Relaxed structures: Sn4Ge5Si5

Biaxial strain was applied to Sn4Ge5Si5 in the (0001) plane. Positive strain is tensile. Indices refer to the conventional cell of the ordered crystal (R3m). The atoms and the rest of the lattice relaxed, so that the only stress is the imposed one.

Sn4Ge5Si5 (R3m), relaxed in r2SCAN (VASP):
{"group": "R3m", "cell": {"a": 4.142, "c": 71.018}, "sites": [["Ge", "3a", 0, 0, 0.002], ["Ge", "3a", 0, 0, 0.2497], ["Ge", "3a", 0, 0, 0.2842], ["Ge", "3a", 0, 0, 0.5722], ["Ge", "3a", 0, 0, 0.6795], ["Si", "3a", 0, 0, 0.1061], ["Si", "3a", 0, 0, 0.3897], ["Si", "3a", 0, 0, 0.5384], ["Si", "3a", 0, 0, 0.7135], ["Si", "3a", 0, 0, 0.8222], ["Sn", "3a", 0, 0, 0.1426], ["Sn", "3a", 0, 0, 0.4265], ["Sn", "3a", 0, 0, 0.8588], ["Sn", "3a", 0, 0, 0.9647]]}

Sn4Ge5Si5 (R3m), relaxed in PBEsol (VASP):
{"group": "R3m", "cell": {"a": 4.133, "c": 70.841}, "sites": [["Ge", "3a", 0, 0, 0.0021], ["Ge", "3a", 0, 0, 0.2496], ["Ge", "3a", 0, 0, 0.2842], ["Ge", "3a", 0, 0, 0.5722], ["Ge", "3a", 0, 0, 0.6795], ["Si", "3a", 0, 0, 0.1061], ["Si", "3a", 0, 0, 0.3897], ["Si", "3a", 0, 0, 0.5384], ["Si", "3a", 0, 0, 0.7136], ["Si", "3a", 0, 0, 0.8222], ["Sn", "3a", 0, 0, 0.1426], ["Sn", "3a", 0, 0, 0.4264], ["Sn", "3a", 0, 0, 0.8587], ["Sn", "3a", 0, 0, 0.9648]]}

Sn4Ge5Si5 (R3m), relaxed in vdW-DF2 (VASP):
{"group": "R3m", "cell": {"a": 4.303, "c": 73.647}, "sites": [["Ge", "3a", 0, 0, 0.3199], ["Ge", "3a", 0, 0, 0.4285], ["Ge", "3a", 0, 0, 0.7159], ["Ge", "3a", 0, 0, 0.7507], ["Ge", "3a", 0, 0, 0.9977], ["Si", "3a", 0, 0, 0.1781], ["Si", "3a", 0, 0, 0.2859], ["Si", "3a", 0, 0, 0.4623], ["Si", "3a", 0, 0, 0.6098], ["Si", "3a", 0, 0, 0.8939], ["Sn", "3a", 0, 0, 0.0353], ["Sn", "3a", 0, 0, 0.1416], ["Sn", "3a", 0, 0, 0.5731], ["Sn", "3a", 0, 0, 0.8574]]}

Sn4Ge5Si5 (R3m), -2% biaxial strain in the (0001) plane, relaxed in r2SCAN (VASP):
{"group": "R3m", "cell": {"a": 4.059, "c": 71.622}, "sites": [["Ge", "3a", 0, 0, 0.3203], ["Ge", "3a", 0, 0, 0.428], ["Ge", "3a", 0, 0, 0.716], ["Ge", "3a", 0, 0, 0.7501], ["Ge", "3a", 0, 0, 0.9982], ["Si", "3a", 0, 0, 0.1776], ["Si", "3a", 0, 0, 0.2867], ["Si", "3a", 0, 0, 0.4614], ["Si", "3a", 0, 0, 0.6102], ["Si", "3a", 0, 0, 0.8937], ["Sn", "3a", 0, 0, 0.0351], ["Sn", "3a", 0, 0, 0.1414], ["Sn", "3a", 0, 0, 0.5738], ["Sn", "3a", 0, 0, 0.8576]]}

Sn4Ge5Si5 (R3m), -2% biaxial strain in the (0001) plane, relaxed in PBEsol (VASP):
{"group": "R3m", "cell": {"a": 4.051, "c": 71.503}, "sites": [["Ge", "3a", 0, 0, 0.002], ["Ge", "3a", 0, 0, 0.2498], ["Ge", "3a", 0, 0, 0.284], ["Ge", "3a", 0, 0, 0.5721], ["Ge", "3a", 0, 0, 0.6797], ["Si", "3a", 0, 0, 0.1062], ["Si", "3a", 0, 0, 0.3897], ["Si", "3a", 0, 0, 0.5387], ["Si", "3a", 0, 0, 0.7134], ["Si", "3a", 0, 0, 0.8224], ["Sn", "3a", 0, 0, 0.1423], ["Sn", "3a", 0, 0, 0.4261], ["Sn", "3a", 0, 0, 0.8585], ["Sn", "3a", 0, 0, 0.9651]]}

Sn4Ge5Si5 (R3m), -2% biaxial strain in the (0001) plane, relaxed in vdW-DF2 (VASP):
{"group": "R3m", "cell": {"a": 4.217, "c": 74.178}, "sites": [["Ge", "3a", 0, 0, 0.0023], ["Ge", "3a", 0, 0, 0.2494], ["Ge", "3a", 0, 0, 0.2839], ["Ge", "3a", 0, 0, 0.5714], ["Ge", "3a", 0, 0, 0.6803], ["Si", "3a", 0, 0, 0.1063], ["Si", "3a", 0, 0, 0.3902], ["Si", "3a", 0, 0, 0.5379], ["Si", "3a", 0, 0, 0.714], ["Si", "3a", 0, 0, 0.8221], ["Sn", "3a", 0, 0, 0.1424], ["Sn", "3a", 0, 0, 0.4266], ["Sn", "3a", 0, 0, 0.8582], ["Sn", "3a", 0, 0, 0.965]]}

Sn4Ge5Si5 (R3m), -1% biaxial strain in the (0001) plane, relaxed in r2SCAN (VASP):
{"group": "R3m", "cell": {"a": 4.101, "c": 71.311}, "sites": [["Ge", "3a", 0, 0, 0.0019], ["Ge", "3a", 0, 0, 0.2499], ["Ge", "3a", 0, 0, 0.2841], ["Ge", "3a", 0, 0, 0.5721], ["Ge", "3a", 0, 0, 0.6796], ["Si", "3a", 0, 0, 0.1062], ["Si", "3a", 0, 0, 0.3897], ["Si", "3a", 0, 0, 0.5385], ["Si", "3a", 0, 0, 0.7134], ["Si", "3a", 0, 0, 0.8223], ["Sn", "3a", 0, 0, 0.1425], ["Sn", "3a", 0, 0, 0.4263], ["Sn", "3a", 0, 0, 0.8587], ["Sn", "3a", 0, 0, 0.9648]]}

Sn4Ge5Si5 (R3m), -1% biaxial strain in the (0001) plane, relaxed in PBEsol (VASP):
{"group": "R3m", "cell": {"a": 4.092, "c": 71.163}, "sites": [["Ge", "3a", 0, 0, 0.3204], ["Ge", "3a", 0, 0, 0.4278], ["Ge", "3a", 0, 0, 0.7159], ["Ge", "3a", 0, 0, 0.7503], ["Ge", "3a", 0, 0, 0.998], ["Si", "3a", 0, 0, 0.1777], ["Si", "3a", 0, 0, 0.2865], ["Si", "3a", 0, 0, 0.4615], ["Si", "3a", 0, 0, 0.6103], ["Si", "3a", 0, 0, 0.8939], ["Sn", "3a", 0, 0, 0.0351], ["Sn", "3a", 0, 0, 0.1414], ["Sn", "3a", 0, 0, 0.5737], ["Sn", "3a", 0, 0, 0.8576]]}

Sn4Ge5Si5 (R3m), -1% biaxial strain in the (0001) plane, relaxed in vdW-DF2 (VASP):
{"group": "R3m", "cell": {"a": 4.26, "c": 73.901}, "sites": [["Ge", "3a", 0, 0, 0.0023], ["Ge", "3a", 0, 0, 0.2493], ["Ge", "3a", 0, 0, 0.284], ["Ge", "3a", 0, 0, 0.5714], ["Ge", "3a", 0, 0, 0.6802], ["Si", "3a", 0, 0, 0.1062], ["Si", "3a", 0, 0, 0.3902], ["Si", "3a", 0, 0, 0.5378], ["Si", "3a", 0, 0, 0.714], ["Si", "3a", 0, 0, 0.822], ["Sn", "3a", 0, 0, 0.1425], ["Sn", "3a", 0, 0, 0.4268], ["Sn", "3a", 0, 0, 0.8583], ["Sn", "3a", 0, 0, 0.9649]]}

Sn4Ge5Si5 (R3m), +1% biaxial strain in the (0001) plane, relaxed in r2SCAN (VASP):
{"group": "R3m", "cell": {"a": 4.184, "c": 70.735}, "sites": [["Ge", "3a", 0, 0, 0.3206], ["Ge", "3a", 0, 0, 0.4278], ["Ge", "3a", 0, 0, 0.7157], ["Ge", "3a", 0, 0, 0.7504], ["Ge", "3a", 0, 0, 0.998], ["Si", "3a", 0, 0, 0.1779], ["Si", "3a", 0, 0, 0.2865], ["Si", "3a", 0, 0, 0.4617], ["Si", "3a", 0, 0, 0.6103], ["Si", "3a", 0, 0, 0.894], ["Sn", "3a", 0, 0, 0.0354], ["Sn", "3a", 0, 0, 0.1412], ["Sn", "3a", 0, 0, 0.5734], ["Sn", "3a", 0, 0, 0.8573]]}

Sn4Ge5Si5 (R3m), +1% biaxial strain in the (0001) plane, relaxed in PBEsol (VASP):
{"group": "R3m", "cell": {"a": 4.175, "c": 70.523}, "sites": [["Ge", "3a", 0, 0, 0.0021], ["Ge", "3a", 0, 0, 0.2495], ["Ge", "3a", 0, 0, 0.2843], ["Ge", "3a", 0, 0, 0.5723], ["Ge", "3a", 0, 0, 0.6795], ["Si", "3a", 0, 0, 0.106], ["Si", "3a", 0, 0, 0.3896], ["Si", "3a", 0, 0, 0.5382], ["Si", "3a", 0, 0, 0.7137], ["Si", "3a", 0, 0, 0.8221], ["Sn", "3a", 0, 0, 0.1427], ["Sn", "3a", 0, 0, 0.4266], ["Sn", "3a", 0, 0, 0.8588], ["Sn", "3a", 0, 0, 0.9646]]}

Sn4Ge5Si5 (R3m), +1% biaxial strain in the (0001) plane, relaxed in vdW-DF2 (VASP):
{"group": "R3m", "cell": {"a": 4.346, "c": 73.421}, "sites": [["Ge", "3a", 0, 0, 0.3199], ["Ge", "3a", 0, 0, 0.4285], ["Ge", "3a", 0, 0, 0.7158], ["Ge", "3a", 0, 0, 0.7508], ["Ge", "3a", 0, 0, 0.9976], ["Si", "3a", 0, 0, 0.1782], ["Si", "3a", 0, 0, 0.2859], ["Si", "3a", 0, 0, 0.4624], ["Si", "3a", 0, 0, 0.6098], ["Si", "3a", 0, 0, 0.8939], ["Sn", "3a", 0, 0, 0.0354], ["Sn", "3a", 0, 0, 0.1415], ["Sn", "3a", 0, 0, 0.573], ["Sn", "3a", 0, 0, 0.8573]]}

Sn4Ge5Si5 (R3m), +2% biaxial strain in the (0001) plane, relaxed in r2SCAN (VASP):
{"group": "R3m", "cell": {"a": 4.225, "c": 70.448}, "sites": [["Ge", "3a", 0, 0, 0.3206], ["Ge", "3a", 0, 0, 0.4277], ["Ge", "3a", 0, 0, 0.7156], ["Ge", "3a", 0, 0, 0.7504], ["Ge", "3a", 0, 0, 0.9979], ["Si", "3a", 0, 0, 0.178], ["Si", "3a", 0, 0, 0.2864], ["Si", "3a", 0, 0, 0.4619], ["Si", "3a", 0, 0, 0.6103], ["Si", "3a", 0, 0, 0.8941], ["Sn", "3a", 0, 0, 0.0356], ["Sn", "3a", 0, 0, 0.1411], ["Sn", "3a", 0, 0, 0.5732], ["Sn", "3a", 0, 0, 0.8572]]}

Sn4Ge5Si5 (R3m), +2% biaxial strain in the (0001) plane, relaxed in PBEsol (VASP):
{"group": "R3m", "cell": {"a": 4.216, "c": 70.21}, "sites": [["Ge", "3a", 0, 0, 0.3206], ["Ge", "3a", 0, 0, 0.4277], ["Ge", "3a", 0, 0, 0.7156], ["Ge", "3a", 0, 0, 0.7505], ["Ge", "3a", 0, 0, 0.9978], ["Si", "3a", 0, 0, 0.178], ["Si", "3a", 0, 0, 0.2862], ["Si", "3a", 0, 0, 0.4619], ["Si", "3a", 0, 0, 0.6104], ["Si", "3a", 0, 0, 0.8941], ["Sn", "3a", 0, 0, 0.0355], ["Sn", "3a", 0, 0, 0.1411], ["Sn", "3a", 0, 0, 0.5733], ["Sn", "3a", 0, 0, 0.8572]]}

Sn4Ge5Si5 (R3m), +2% biaxial strain in the (0001) plane, relaxed in vdW-DF2 (VASP):
{"group": "R3m", "cell": {"a": 4.389, "c": 73.206}, "sites": [["Ge", "3a", 0, 0, 0.32], ["Ge", "3a", 0, 0, 0.4285], ["Ge", "3a", 0, 0, 0.7157], ["Ge", "3a", 0, 0, 0.7508], ["Ge", "3a", 0, 0, 0.9976], ["Si", "3a", 0, 0, 0.1782], ["Si", "3a", 0, 0, 0.2859], ["Si", "3a", 0, 0, 0.4625], ["Si", "3a", 0, 0, 0.6098], ["Si", "3a", 0, 0, 0.894], ["Sn", "3a", 0, 0, 0.0355], ["Sn", "3a", 0, 0, 0.1415], ["Sn", "3a", 0, 0, 0.5729], ["Sn", "3a", 0, 0, 0.8572]]}

Sn4Ge5Si5 (R3m), +2% biaxial strain in the (0001) plane, other dimensions held, relaxed in r2SCAN (VASP):
{"group": "R3m", "cell": {"a": 4.225, "c": 71.017}, "sites": [["Ge", "3a", 0, 0, 0.3206], ["Ge", "3a", 0, 0, 0.4278], ["Ge", "3a", 0, 0, 0.7157], ["Ge", "3a", 0, 0, 0.7504], ["Ge", "3a", 0, 0, 0.998], ["Si", "3a", 0, 0, 0.1779], ["Si", "3a", 0, 0, 0.2864], ["Si", "3a", 0, 0, 0.4618], ["Si", "3a", 0, 0, 0.6103], ["Si", "3a", 0, 0, 0.894], ["Sn", "3a", 0, 0, 0.0355], ["Sn", "3a", 0, 0, 0.1411], ["Sn", "3a", 0, 0, 0.5733], ["Sn", "3a", 0, 0, 0.8572]]}

Sn4Ge5Si5 (R3m), +2% biaxial strain in the (0001) plane, other dimensions held, relaxed in PBEsol (VASP):
{"group": "R3m", "cell": {"a": 4.216, "c": 70.841}, "sites": [["Ge", "3a", 0, 0, 0.3205], ["Ge", "3a", 0, 0, 0.4278], ["Ge", "3a", 0, 0, 0.7157], ["Ge", "3a", 0, 0, 0.7505], ["Ge", "3a", 0, 0, 0.9979], ["Si", "3a", 0, 0, 0.178], ["Si", "3a", 0, 0, 0.2863], ["Si", "3a", 0, 0, 0.4619], ["Si", "3a", 0, 0, 0.6103], ["Si", "3a", 0, 0, 0.8941], ["Sn", "3a", 0, 0, 0.0354], ["Sn", "3a", 0, 0, 0.1412], ["Sn", "3a", 0, 0, 0.5733], ["Sn", "3a", 0, 0, 0.8572]]}

Sn4Ge5Si5 (R3m), +2% biaxial strain in the (0001) plane, other dimensions held, relaxed in vdW-DF2 (VASP):
{"group": "R3m", "cell": {"a": 4.389, "c": 73.646}, "sites": [["Ge", "3a", 0, 0, 0.32], ["Ge", "3a", 0, 0, 0.4285], ["Ge", "3a", 0, 0, 0.7158], ["Ge", "3a", 0, 0, 0.7508], ["Ge", "3a", 0, 0, 0.9976], ["Si", "3a", 0, 0, 0.1782], ["Si", "3a", 0, 0, 0.2859], ["Si", "3a", 0, 0, 0.4624], ["Si", "3a", 0, 0, 0.6098], ["Si", "3a", 0, 0, 0.8939], ["Sn", "3a", 0, 0, 0.0355], ["Sn", "3a", 0, 0, 0.1415], ["Sn", "3a", 0, 0, 0.5729], ["Sn", "3a", 0, 0, 0.8572]]}
